Relaxed structures from a DFT study of interstitial K in ZrO2 (Pca21)

They can include metastable forms and reference structures, such as a clean host or a free molecule. Learned potentials proposed many of the starting structures, and made any amorphous part.

A periodic cell (KO64Zr32, charge +1), relaxed in r2SCAN:
97
Lattice="10.5722 0 0 5.2861 -10.1442 0 5.2861 0 -10.1948" pbc="T T T"
Zr 8.117 -1.228 -10.129
K 13.835 -8.35 -9.329
O 9.7 -0.166 -9.098
O 11.992 -5.275 -9.028
O 14.607 -5.048 -8.994
O 9.35 -4.873 -8.975
O 20.034 -9.972 -8.904
O 17.285 -5.264 -8.94
O 12.179 -0.131 -8.943
O 6.844 -0.132 -8.793
O 11.316 -2.897 -8.455
O 16.401 -7.968 -8.404
O 11.336 -7.895 -8.396
O 8.635 -7.259 -8.419
O 5.999 -2.882 -8.405
O 8.656 -2.252 -8.362
O 13.975 -2.244 -8.402
Zr 10.391 -6.211 -7.713
Zr 7.762 -3.904 -7.685
Zr 13.063 -3.933 -7.711
Zr 18.37 -8.944 -7.645
Zr 10.479 -1.261 -7.629
Zr 5.138 -1.197 -7.632
Zr 15.714 -6.26 -7.549
O 13.743 -7.051 -7.329
Zr 12.744 -8.854 -7.128
O 14.356 -9.922 -6.425
O 11.794 -5.254 -6.436
O 6.527 -5.232 -6.399
O 9.159 -4.871 -6.417
O 14.507 -4.734 -6.402
O 11.76 -0.169 -6.38
O 9.065 -9.957 -6.349
O 6.322 -0.131 -6.212
O 7.209 -7.928 -5.886
O 9.869 -7.265 -5.916
O 12.454 -2.866 -5.928
O 7.191 -2.841 -5.862
O 4.553 -2.157 -5.823
O 9.832 -2.186 -5.798
O 15.344 -7.1 -5.502
O 12.387 -8.019 -5.342
Zr 8.093 -6.237 -5.157
Zr 13.444 -6.235 -5.193
Zr 16.036 -8.952 -5.09
Zr 5.432 -3.863 -5.133
Zr 10.738 -3.901 -5.127
Zr 8.07 -1.194 -5.081
Zr 13.333 -1.221 -5.129
Zr 10.522 -8.895 -4.89
O 6.708 -5.263 -3.879
O 11.983 -5.292 -3.878
O 9.329 -4.895 -3.879
O 14.611 -4.872 -3.868
O 9.264 -10.031 -3.772
O 14.635 -9.945 -3.848
O 6.672 -0.209 -3.786
O 11.974 -0.199 -3.82
O 8.714 -7.354 -3.441
O 6.006 -8.001 -3.267
O 5.998 -2.865 -3.319
O 11.279 -2.887 -3.308
O 3.343 -2.236 -3.324
O 8.654 -2.139 -3.28
O 13.886 -7.228 -3.232
O 11.183 -8.067 -3.022
Zr 7.749 -3.825 -2.675
Zr 7.752 -8.961 -2.554
Zr 13.083 -8.977 -2.606
Zr 5.092 -6.289 -2.642
Zr 10.424 -6.248 -2.568
Zr 13.049 -3.916 -2.591
Zr 5.099 -1.208 -2.564
Zr 10.448 -1.169 -2.552
O 6.484 -5.17 -1.407
O 9.188 -4.767 -1.397
O 14.467 -9.941 -1.285
O 11.8 -5.275 -1.298
O 3.87 -4.895 -1.323
O 6.58 -0.289 -1.29
O 9.158 -9.9 -1.247
O 1.248 -0.148 -1.223
O 7.154 -7.764 -0.888
O 9.82 -7.187 -0.75
O 4.552 -2.225 -0.818
O 12.582 -7.989 -0.716
O 4.596 -7.242 -0.742
O 1.955 -2.91 -0.731
O 7.264 -2.921 -0.745
O 9.927 -2.178 -0.736
Zr 8.02 -5.98 -0.278
Zr 10.93 -9.043 -0.116
Zr 5.423 -3.863 -0.073
Zr 5.436 -8.936 -0.008
Zr 13.389 -6.237 -0.049
Zr 10.771 -3.897 -0.011
Zr 8.158 -1.222 -0.022

A periodic cell (KO64Zr32, charge -1), relaxed in r2SCAN:
97
Lattice="10.5722 0 0 5.2861 -10.1442 0 5.2861 0 -10.1948" pbc="T T T"
Zr 18.674 -6.284 -10.185
Zr 13.445 -1.154 -10.169
Zr 13.252 -6.346 -10.141
Zr 7.997 -1.246 -10.122
O 19.741 -9.736 -9.131
O 12.112 -10.014 -8.974
O 9.347 -4.813 -8.968
O 14.703 -9.959 -8.892
O 11.488 -7.44 -8.913
O 17.267 -5.24 -8.94
O 12.061 -5.065 -8.948
O 14.671 -4.855 -8.939
O 11.961 -0.263 -8.906
O 6.244 -2.641 -8.759
O 16.597 -7.939 -8.409
O 14.006 -7.246 -8.387
O 11.324 -2.868 -8.354
O 8.693 -7.203 -8.303
O 8.664 -2.17 -8.323
O 14.077 -2.183 -8.349
Zr 18.228 -9.024 -7.681
Zr 15.737 -6.183 -7.677
Zr 10.445 -6.039 -7.747
Zr 7.675 -3.879 -7.656
Zr 13.135 -3.845 -7.659
Zr 13.268 -8.942 -7.642
Zr 10.424 -1.226 -7.647
K 10.482 -8.87 -7.474
Zr 5.273 -1.736 -7.199
O 14.456 -9.97 -6.363
O 6.628 -5.41 -6.36
O 11.816 -5.252 -6.41
O 14.417 -4.965 -6.359
O 9.178 -4.832 -6.394
O 11.724 -0.185 -6.364
O 3.728 -0.072 -6.398
O 6.546 -0.233 -6.26
O 12.485 -7.963 -5.896
O 15.14 -7.306 -5.894
O 7.124 -2.78 -5.94
O 7.265 -8.027 -5.809
O 9.946 -7.235 -5.773
O 12.502 -2.902 -5.839
O 9.855 -2.2 -5.791
O 4.515 -2.238 -5.388
Zr 16.02 -8.942 -5.1
Zr 8.157 -6.301 -5.144
Zr 13.355 -6.288 -5.124
Zr 5.47 -4.007 -5.149
Zr 10.729 -3.916 -5.122
Zr 8.096 -1.168 -5.099
Zr 13.305 -1.227 -5.043
Zr 10.772 -8.934 -4.854
O 9.362 -9.995 -3.79
O 14.643 -9.983 -3.849
O 6.737 -5.304 -3.824
O 11.961 -5.315 -3.849
O 9.338 -4.9 -3.827
O 14.612 -4.924 -3.838
O 11.964 -0.205 -3.816
O 6.738 -0.185 -3.746
O 8.71 -7.35 -3.351
O 13.932 -7.318 -3.361
O 5.994 -7.969 -3.31
O 11.277 -2.927 -3.325
O 8.618 -2.235 -3.322
O 11.323 -7.958 -3.191
O 5.982 -2.944 -3.214
O 3.283 -2.165 -3.13
Zr 7.788 -9.014 -2.592
Zr 5.12 -6.261 -2.584
Zr 13.057 -3.935 -2.582
Zr 10.396 -1.24 -2.611
Zr 13.108 -8.97 -2.501
Zr 10.349 -6.237 -2.523
Zr 7.754 -3.904 -2.538
Zr 5.105 -1.263 -2.508
O 14.467 -10.034 -1.358
O 6.453 -5.275 -1.262
O 11.778 -5.291 -1.287
O 9.09 -4.951 -1.277
O 3.846 -4.915 -1.285
O 1.203 -0.256 -1.297
O 6.511 -0.193 -1.251
O 9.106 -9.976 -1.236
O 7.202 -7.929 -0.959
O 4.479 -7.33 -0.877
O 12.52 -2.913 -0.835
O 9.819 -2.252 -0.828
O 12.501 -7.965 -0.706
O 9.817 -7.296 -0.73
O 7.215 -2.859 -0.729
O 4.556 -2.156 -0.66
Zr 5.486 -8.955 -0.172
Zr 10.743 -3.884 -0.071
Zr 10.713 -8.986 -0.038
Zr 5.478 -3.834 -0.039

A periodic cell (KO64Zr32, charge -1, atomic moments summing to 1.7 μB), relaxed in r2SCAN:
97
Lattice="10.5722 0 0 5.2861 -10.1442 0 5.2861 0 -10.1948" pbc="T T T"
Zr 10.583 -8.955 -10.152
Zr 10.693 -3.843 -10.159
Zr 13.389 -1.195 -10.182
Zr 8.123 -1.262 -10.138
K 13.295 -8.664 -10.018
O 14.752 -10.054 -8.861
O 19.928 -9.974 -8.879
O 17.259 -5.262 -8.907
O 11.952 -5.231 -8.9
O 9.328 -4.894 -8.906
O 14.629 -4.822 -8.918
O 12.048 -0.192 -8.906
O 6.722 -0.236 -8.813
O 16.581 -7.954 -8.395
O 11.317 -7.929 -8.413
O 8.653 -7.281 -8.396
O 6.025 -2.889 -8.366
O 11.314 -2.878 -8.352
O 8.685 -2.273 -8.375
O 13.94 -2.188 -8.323
O 13.873 -7.167 -8.243
Zr 10.422 -6.255 -7.667
Zr 15.659 -6.279 -7.671
Zr 18.355 -8.954 -7.642
Zr 7.756 -3.926 -7.626
Zr 13.067 -3.892 -7.624
Zr 5.156 -1.191 -7.625
Zr 10.44 -1.218 -7.613
Zr 13.038 -8.941 -7.416
O 9.146 -9.97 -6.358
O 6.493 -5.28 -6.354
O 11.807 -5.277 -6.354
O 9.157 -4.894 -6.363
O 11.816 -0.216 -6.373
O 14.425 -10.029 -6.322
O 14.458 -4.88 -6.346
O 6.473 -0.162 -6.287
O 7.219 -7.955 -5.879
O 9.869 -7.283 -5.896
O 15.11 -7.329 -5.883
O 7.238 -2.894 -5.815
O 12.518 -2.907 -5.801
O 4.601 -2.215 -5.811
O 9.872 -2.22 -5.783
O 12.48 -7.946 -5.695
Zr 16.019 -9.001 -5.154
Zr 8.098 -6.264 -5.123
Zr 13.443 -6.239 -5.053
Zr 5.454 -3.919 -5.069
Zr 10.748 -3.913 -5.075
Zr 13.403 -1.214 -5.106
Zr 10.682 -8.934 -5.042
Zr 8.089 -1.223 -5.034
O 9.352 -10 -3.841
O 14.661 -9.961 -3.805
O 6.767 -5.274 -3.797
O 12.02 -5.277 -3.805
O 9.362 -4.891 -3.818
O 14.691 -4.913 -3.795
O 11.98 -0.26 -3.826
O 6.716 -0.179 -3.796
O 5.986 -7.965 -3.495
O 8.752 -7.328 -3.436
O 6.039 -2.845 -3.305
O 3.384 -2.231 -3.292
O 11.29 -7.967 -3.219
O 13.982 -7.265 -3.241
O 11.285 -2.9 -3.242
O 8.675 -2.159 -3.228
Zr 7.725 -8.92 -2.672
Zr 13.077 -8.956 -2.567
Zr 13.089 -3.917 -2.557
Zr 7.758 -3.845 -2.571
Zr 10.394 -6.269 -2.523
Zr 5.127 -1.159 -2.546
Zr 10.463 -1.165 -2.52
Zr 5.272 -6.372 -2.429
O 9.191 -9.99 -1.321
O 14.423 -9.954 -1.265
O 6.934 -7.404 -1.338
O 11.792 -5.259 -1.262
O 6.45 -5.027 -1.279
O 9.192 -4.784 -1.306
O 6.553 -0.22 -1.273
O 3.848 -4.884 -1.248
O 1.23 -0.036 -1.235
O 12.51 -7.941 -0.751
O 1.936 -2.88 -0.751
O 4.503 -7.244 -0.671
O 9.804 -7.229 -0.714
O 7.254 -2.845 -0.696
O 4.591 -2.188 -0.741
O 9.928 -2.128 -0.664
Zr 8.047 -6.016 -0.053
Zr 10.833 -8.994 -0.013
Zr 13.342 -6.23 -0.009
Zr 10.753 -3.866 -0.005

A periodic cell (KO64Zr32, charge -3, atomic moments summing to 1.6 μB), relaxed in r2SCAN:
97
Lattice="10.5722 0 0 5.2861 -10.1442 0 5.2861 0 -10.1948" pbc="T T T"
Zr 18.697 -6.286 -10.171
Zr 13.433 -1.147 -10.161
Zr 13.228 -6.362 -10.116
Zr 7.984 -1.238 -10.109
O 19.713 -9.764 -9.129
O 12.12 -10.03 -8.978
O 11.541 -7.387 -8.988
O 17.246 -5.238 -8.952
O 12.073 -5.028 -8.953
O 9.303 -4.772 -8.963
O 14.703 -9.968 -8.9
O 14.67 -4.829 -8.937
O 11.946 -0.26 -8.908
O 6.247 -2.637 -8.773
O 16.603 -7.929 -8.411
O 14.033 -7.223 -8.38
O 11.332 -2.841 -8.362
O 8.69 -7.193 -8.33
O 8.658 -2.157 -8.297
O 14.069 -2.165 -8.308
Zr 18.264 -9.022 -7.679
Zr 15.744 -6.173 -7.684
Zr 10.448 -6.043 -7.727
Zr 7.676 -3.889 -7.659
Zr 13.261 -8.92 -7.634
Zr 13.129 -3.844 -7.643
Zr 10.424 -1.21 -7.649
K 10.516 -8.822 -7.545
Zr 5.296 -1.731 -7.21
O 14.477 -9.975 -6.358
O 6.645 -5.424 -6.357
O 11.854 -5.274 -6.38
O 14.434 -4.968 -6.36
O 9.178 -4.807 -6.375
O 11.768 -0.215 -6.359
O 6.553 -0.24 -6.274
O 3.806 0 -6.316
O 12.479 -7.97 -5.875
O 15.141 -7.313 -5.899
O 7.128 -2.778 -5.935
O 7.263 -8.029 -5.811
O 9.935 -7.232 -5.771
O 12.505 -2.904 -5.822
O 9.868 -2.194 -5.777
O 4.506 -2.255 -5.419
Zr 5.481 -4.014 -5.155
Zr 16.033 -8.949 -5.12
Zr 8.172 -6.31 -5.142
Zr 13.352 -6.292 -5.13
Zr 10.735 -3.922 -5.122
Zr 8.104 -1.161 -5.103
Zr 13.324 -1.213 -5.041
Zr 10.738 -8.988 -4.916
O 14.641 -9.976 -3.851
O 9.35 -10.015 -3.754
O 6.742 -5.301 -3.823
O 11.963 -5.318 -3.838
O 9.344 -4.912 -3.822
O 14.617 -4.93 -3.838
O 6.727 -0.201 -3.75
O 11.954 -0.215 -3.817
O 13.925 -7.316 -3.362
O 5.993 -7.961 -3.347
O 8.694 -7.359 -3.346
O 11.266 -2.93 -3.309
O 8.614 -2.244 -3.327
O 11.303 -7.971 -3.203
O 5.976 -2.94 -3.226
O 3.283 -2.181 -3.142
Zr 7.77 -9.025 -2.581
Zr 5.118 -6.275 -2.585
Zr 13.052 -3.94 -2.58
Zr 10.385 -1.228 -2.6
Zr 13.084 -8.959 -2.509
Zr 10.349 -6.266 -2.525
Zr 7.751 -3.911 -2.534
Zr 5.102 -1.263 -2.492
O 14.423 -10.058 -1.37
O 6.444 -5.276 -1.264
O 11.777 -5.298 -1.298
O 3.855 -4.905 -1.285
O 9.09 -4.944 -1.281
O 1.208 -0.294 -1.295
O 9.094 -9.979 -1.226
O 6.49 -0.194 -1.246
O 7.209 -7.927 -0.985
O 4.458 -7.332 -0.902
O 12.523 -2.928 -0.833
O 9.809 -2.258 -0.817
O 12.489 -7.965 -0.713
O 9.812 -7.291 -0.724
O 7.198 -2.855 -0.744
O 4.551 -2.163 -0.653
Zr 5.482 -8.948 -0.144
Zr 10.74 -3.9 -0.086
Zr 10.711 -8.978 -0.019
Zr 5.466 -3.846 -0.027

A periodic cell (KO64Zr32, charge -2, atomic moments summing to 0.8 μB), relaxed in r2SCAN:
97
Lattice="10.5722 0 0 5.2861 -10.1442 0 5.2861 0 -10.1948" pbc="T T T"
Zr 18.679 -6.289 -10.188
Zr 13.44 -1.148 -10.162
Zr 13.238 -6.345 -10.136
Zr 7.988 -1.243 -10.113
O 19.694 -9.742 -9.124
O 12.146 -10.006 -8.974
O 11.492 -7.379 -8.961
O 9.339 -4.803 -8.957
O 14.714 -9.966 -8.886
O 17.258 -5.237 -8.947
O 12.072 -5.038 -8.943
O 14.673 -4.839 -8.932
O 11.945 -0.262 -8.905
O 6.249 -2.64 -8.763
O 16.604 -7.931 -8.415
O 14.014 -7.24 -8.391
O 8.686 -7.192 -8.325
O 11.333 -2.858 -8.348
O 8.667 -2.173 -8.304
O 14.076 -2.163 -8.311
Zr 18.247 -9.025 -7.682
Zr 15.74 -6.181 -7.682
Zr 10.447 -6.047 -7.737
Zr 7.68 -3.888 -7.658
Zr 13.288 -8.94 -7.631
Zr 13.138 -3.839 -7.642
Zr 10.43 -1.223 -7.643
K 10.53 -8.876 -7.545
Zr 5.295 -1.744 -7.2
O 14.478 -9.974 -6.357
O 6.631 -5.415 -6.357
O 11.819 -5.245 -6.405
O 14.419 -4.971 -6.354
O 9.178 -4.818 -6.387
O 11.762 -0.206 -6.359
O 9.075 -10.138 -6.321
O 6.563 -0.241 -6.272
O 12.472 -7.96 -5.914
O 15.133 -7.319 -5.909
O 7.128 -2.783 -5.937
O 7.257 -8.022 -5.823
O 9.936 -7.235 -5.819
O 12.507 -2.9 -5.816
O 9.864 -2.195 -5.778
O 4.508 -2.244 -5.403
Zr 16.034 -8.946 -5.108
Zr 8.167 -6.311 -5.144
Zr 13.348 -6.302 -5.128
Zr 5.474 -4.01 -5.145
Zr 10.732 -3.912 -5.111
Zr 8.102 -1.169 -5.094
Zr 13.32 -1.213 -5.032
Zr 10.727 -8.992 -4.908
O 11.969 -5.312 -3.852
O 14.642 -9.978 -3.849
O 6.746 -5.296 -3.824
O 9.349 -4.915 -3.825
O 14.62 -4.932 -3.836
O 6.725 -0.197 -3.752
O 11.956 -0.206 -3.812
O 9.348 -10.012 -3.749
O 8.706 -7.366 -3.365
O 13.932 -7.322 -3.375
O 6.002 -7.95 -3.346
O 11.266 -2.927 -3.305
O 8.618 -2.243 -3.323
O 11.317 -7.958 -3.225
O 5.979 -2.94 -3.221
O 3.282 -2.177 -3.132
Zr 7.77 -9.019 -2.572
Zr 5.118 -6.271 -2.582
Zr 13.056 -3.939 -2.58
Zr 10.391 -1.224 -2.592
Zr 13.087 -8.965 -2.514
Zr 10.354 -6.267 -2.53
Zr 7.753 -3.909 -2.533
Zr 5.103 -1.263 -2.491
O 14.424 -10.056 -1.366
O 6.446 -5.272 -1.261
O 11.775 -5.298 -1.3
O 9.087 -4.95 -1.278
O 3.851 -4.9 -1.28
O 1.211 -0.293 -1.285
O 9.098 -9.977 -1.218
O 6.492 -0.189 -1.249
O 7.203 -7.918 -0.97
O 4.453 -7.322 -0.894
O 12.522 -2.929 -0.828
O 9.809 -2.259 -0.813
O 12.482 -7.96 -0.722
O 9.81 -7.294 -0.731
O 7.201 -2.853 -0.737
O 4.553 -2.159 -0.647
Zr 5.471 -8.944 -0.149
Zr 10.743 -3.897 -0.082
Zr 10.71 -8.982 -0.03
Zr 5.475 -3.84 -0.032

A periodic cell (KO64Zr32, atomic moments summing to 0.8 μB), relaxed in r2SCAN:
97
Lattice="10.5722 0 0 5.2861 -10.1442 0 5.2861 0 -10.1948" pbc="T T T"
Zr 8.112 -1.219 -10.145
K 13.823 -8.344 -9.271
O 9.696 -0.169 -9.133
O 11.997 -5.257 -9.027
O 14.603 -5.05 -8.991
O 9.351 -4.867 -8.971
O 12.17 -0.122 -8.951
O 20.018 -9.966 -8.934
O 17.284 -5.26 -8.945
O 6.803 -0.129 -8.828
O 11.298 -7.856 -8.465
O 16.385 -7.972 -8.389
O 8.613 -7.243 -8.396
O 5.991 -2.897 -8.393
O 11.306 -2.887 -8.445
O 8.634 -2.24 -8.364
O 13.965 -2.242 -8.412
Zr 18.371 -8.946 -7.652
Zr 10.389 -6.208 -7.701
Zr 7.765 -3.907 -7.674
Zr 13.064 -3.93 -7.701
Zr 5.135 -1.197 -7.655
Zr 10.464 -1.233 -7.636
Zr 15.689 -6.263 -7.538
O 13.698 -7.027 -7.295
Zr 12.621 -8.839 -7.111
O 9.113 -9.965 -6.4
O 14.385 -9.931 -6.428
O 6.528 -5.26 -6.404
O 11.795 -5.254 -6.424
O 9.158 -4.872 -6.416
O 14.512 -4.734 -6.399
O 11.787 -0.182 -6.394
O 6.427 -0.335 -6.207
O 7.236 -7.958 -5.86
O 9.891 -7.222 -5.862
O 12.468 -2.874 -5.909
O 7.232 -2.917 -5.813
O 4.555 -2.172 -5.831
O 9.844 -2.198 -5.816
O 15.357 -7.103 -5.5
O 12.553 -8.111 -5.19
Zr 13.448 -6.252 -5.173
Zr 16.02 -8.97 -5.114
Zr 8.097 -6.245 -5.145
Zr 5.442 -3.869 -5.134
Zr 10.738 -3.903 -5.128
Zr 8.092 -1.186 -5.112
Zr 13.354 -1.21 -5.145
Zr 10.635 -8.939 -4.996
O 14.628 -9.944 -3.853
O 6.703 -5.262 -3.876
O 11.981 -5.296 -3.871
O 9.33 -4.879 -3.879
O 14.611 -4.869 -3.864
O 9.266 -10 -3.826
O 6.666 -0.238 -3.777
O 11.964 -0.209 -3.84
O 8.656 -7.282 -3.361
O 5.981 -8.018 -3.261
O 5.981 -2.872 -3.304
O 11.277 -2.893 -3.301
O 3.335 -2.218 -3.326
O 8.658 -2.141 -3.273
O 13.895 -7.187 -3.169
O 11.161 -8.067 -3.018
Zr 7.744 -3.819 -2.676
Zr 7.753 -8.958 -2.585
Zr 13.063 -8.958 -2.64
Zr 5.107 -6.286 -2.634
Zr 10.412 -6.256 -2.572
Zr 13.05 -3.91 -2.597
Zr 5.089 -1.184 -2.585
Zr 10.439 -1.169 -2.562
O 6.481 -5.161 -1.398
O 9.182 -4.763 -1.391
O 9.151 -9.894 -1.275
O 14.459 -9.933 -1.309
O 11.798 -5.27 -1.299
O 3.868 -4.878 -1.318
O 6.57 -0.272 -1.296
O 1.251 -0.152 -1.247
O 7.163 -7.775 -0.887
O 4.547 -2.216 -0.825
O 12.584 -7.982 -0.712
O 4.6 -7.22 -0.726
O 9.825 -7.183 -0.722
O 1.95 -2.908 -0.73
O 7.258 -2.905 -0.747
O 9.928 -2.167 -0.729
Zr 8.012 -5.984 -0.283
Zr 10.918 -9.021 -0.131
Zr 13.389 -6.23 -0.05
Zr 5.423 -3.846 -0.07
Zr 5.436 -8.931 -0.034
Zr 10.765 -3.899 -0.011
Zr 8.15 -1.203 -0.038

A periodic cell (KO64Zr32, charge +1), relaxed in r2SCAN:
97
Lattice="10.5722 0 0 5.2861 -10.1442 0 5.2861 0 -10.1948" pbc="T T T"
Zr 18.68 -6.252 -10.185
Zr 15.978 -3.869 -10.173
Zr 8.091 -1.163 -10.176
Zr 13.394 -1.126 -10.19
Zr 13.283 -6.565 -9.687
O 14.634 -9.916 -8.912
O 19.959 -9.907 -8.907
O 12.019 -5.155 -8.909
O 17.315 -5.227 -8.902
O 14.656 -5.001 -8.896
O 9.36 -4.831 -8.938
O 6.674 -0.169 -8.896
O 12.006 -0.152 -8.92
O 11.54 -7.724 -8.586
O 16.608 -7.9 -8.475
O 8.72 -7.264 -8.447
O 11.301 -2.83 -8.363
O 13.933 -2.176 -8.393
O 8.639 -2.131 -8.359
O 5.973 -2.867 -8.347
O 14.025 -7.332 -8.06
Zr 18.345 -8.938 -7.675
Zr 10.428 -6.175 -7.714
Zr 7.768 -3.826 -7.67
Zr 15.821 -6.255 -7.589
Zr 13.092 -3.841 -7.62
Zr 5.12 -1.158 -7.635
Zr 10.43 -1.152 -7.638
Zr 12.987 -9.053 -7.532
O 9.102 -9.943 -6.355
O 11.803 -5.259 -6.366
O 6.557 -5.201 -6.378
O 14.471 -4.872 -6.371
O 9.181 -4.828 -6.405
O 11.791 -0.152 -6.37
O 14.429 -9.94 -6.338
O 6.453 -0.157 -6.336
O 9.87 -7.27 -6.077
O 17.682 -7.841 -6.022
O 4.555 -2.222 -5.866
O 12.449 -7.95 -5.772
O 12.494 -2.909 -5.815
O 7.221 -2.832 -5.846
O 9.876 -2.178 -5.807
O 15.192 -7.209 -5.704
Zr 8.15 -6.266 -5.256
Zr 16.035 -8.93 -5.078
Zr 13.387 -6.245 -5.139
Zr 5.479 -3.889 -5.109
Zr 10.721 -3.894 -5.088
Zr 8.074 -1.16 -5.088
Zr 13.405 -1.233 -5.149
Zr 10.58 -8.828 -4.975
O 8.79 -7.809 -3.897
O 6.766 -5.253 -3.861
O 11.984 -0.277 -3.862
O 14.666 -9.949 -3.806
O 12.063 -5.249 -3.791
O 9.422 -5.109 -3.846
O 14.645 -4.842 -3.83
O 6.733 -0.154 -3.802
O 4.124 -0.023 -3.832
O 13.92 -7.251 -3.293
O 6.013 -2.866 -3.322
O 3.343 -2.199 -3.263
O 8.648 -2.195 -3.304
O 6.086 -7.964 -3.234
O 11.28 -7.925 -3.207
O 11.242 -2.93 -3.245
Zr 7.808 -9.228 -2.652
Zr 13.074 -8.96 -2.565
Zr 5.029 -6.213 -2.587
Zr 10.632 -6.16 -2.46
Zr 7.764 -3.785 -2.492
Zr 13.081 -3.835 -2.527
Zr 5.193 -1.219 -2.526
Zr 10.4 -1.216 -2.549
K 7.942 -6.537 -2.219
O 9.179 -9.977 -1.293
O 14.449 -9.927 -1.273
O 6.361 -5.123 -1.298
O 3.82 -4.892 -1.277
O 9.267 -4.705 -1.324
O 1.232 -0.242 -1.301
O 6.528 -0.151 -1.263
O 11.84 -5.213 -1.213
O 12.479 -7.888 -0.789
O 4.598 -7.26 -0.771
O 7.191 -2.78 -0.77
O 7.301 -8.124 -0.67
O 9.8 -7.216 -0.684
O 1.922 -2.857 -0.684
O 4.546 -2.182 -0.734
O 9.863 -2.127 -0.697
Zr 5.47 -8.961 -0.059
Zr 10.737 -8.929 -0.024
Zr 5.436 -3.833 -0.002

A periodic cell (KO64Zr32, atomic moments summing to 0.9 μB), relaxed in r2SCAN:
97
Lattice="10.5722 0 0 5.2861 -10.1442 0 5.2861 0 -10.1948" pbc="T T T"
Zr 10.692 -8.907 -10.192
Zr 15.979 -8.936 -10.191
Zr 8.132 -1.24 -9.941
O 14.682 -9.986 -8.854
O 19.909 -9.917 -8.95
O 17.248 -5.26 -8.915
O 11.983 -5.236 -8.937
O 9.329 -4.849 -8.92
O 14.644 -4.846 -8.925
O 12.002 -0.156 -8.931
O 6.733 -0.108 -8.919
O 6.041 -2.801 -8.454
O 11.276 -2.845 -8.466
O 11.273 -7.914 -8.361
O 16.542 -7.92 -8.382
O 8.631 -7.225 -8.392
O 13.908 -7.242 -8.395
O 13.92 -2.166 -8.434
O 8.664 -2.181 -8.237
Zr 18.314 -8.905 -7.688
Zr 13.044 -3.868 -7.691
Zr 5.134 -1.132 -7.737
Zr 13.057 -8.909 -7.617
Zr 10.395 -6.222 -7.647
Zr 15.683 -6.216 -7.645
Zr 7.69 -3.914 -7.617
Zr 10.479 -1.196 -7.6
O 14.43 -9.953 -6.368
O 9.152 -9.892 -6.4
O 6.439 -5.211 -6.363
O 11.769 -5.228 -6.391
O 9.116 -4.855 -6.367
O 14.37 -4.861 -6.369
O 6.48 -0.173 -6.382
O 11.812 -0.136 -6.406
O 4.567 -2.178 -6.078
O 12.397 -2.796 -5.993
O 7.185 -7.899 -5.873
O 15.099 -7.288 -5.878
O 12.46 -7.972 -5.812
O 9.848 -7.241 -5.826
O 7.155 -2.862 -5.813
O 9.858 -2.16 -5.774
Zr 13.426 -1.2 -5.27
Zr 10.682 -8.958 -5.099
Zr 16.017 -8.966 -5.125
Zr 13.379 -6.287 -5.145
Zr 8.047 -6.217 -5.122
Zr 10.736 -3.868 -5.091
Zr 8.063 -1.175 -5.146
Zr 5.291 -3.761 -5.01
O 11.941 -5.342 -3.881
O 14.678 -5.083 -3.852
O 3.61 -2.682 -3.885
O 11.972 -0.17 -3.903
O 9.338 -10.11 -3.802
O 14.594 -9.913 -3.843
O 6.707 -5.236 -3.821
O 9.343 -4.869 -3.829
O 6.714 -0.188 -3.826
O 5.977 -7.944 -3.328
O 8.626 -7.253 -3.328
O 13.885 -7.283 -3.282
O 6.048 -2.865 -3.251
O 11.324 -2.895 -3.257
O 8.618 -2.186 -3.315
O 11.207 -8.005 -3.249
Zr 13.033 -8.925 -2.559
Zr 10.379 -6.267 -2.575
Zr 13.086 -4.125 -2.624
Zr 7.785 -3.905 -2.574
Zr 10.274 -1.141 -2.593
Zr 7.723 -8.868 -2.51
Zr 5.153 -6.286 -2.547
Zr 5.27 -1.162 -2.529
K 2.531 -1.485 -2.343
O 14.347 -9.963 -1.293
O 11.791 -5.305 -1.297
O 6.524 -5.243 -1.286
O 3.903 -4.891 -1.277
O 9.16 -4.872 -1.286
O 6.483 -0.157 -1.261
O 1.046 -0.055 -1.288
O 9.121 -9.908 -1.184
O 7.166 -7.862 -0.753
O 4.529 -7.261 -0.751
O 9.826 -7.249 -0.75
O 7.201 -2.854 -0.775
O 4.557 -2.188 -0.78
O 9.852 -2.179 -0.769
O 12.479 -7.942 -0.71
O 1.998 -2.969 -0.586
Zr 8.098 -6.21 -0.008
Zr 13.355 -6.236 -0.008
Zr 5.436 -3.89 -0.04
Zr 10.759 -3.86 -0.047
Zr 8.065 -1.186 -0.008
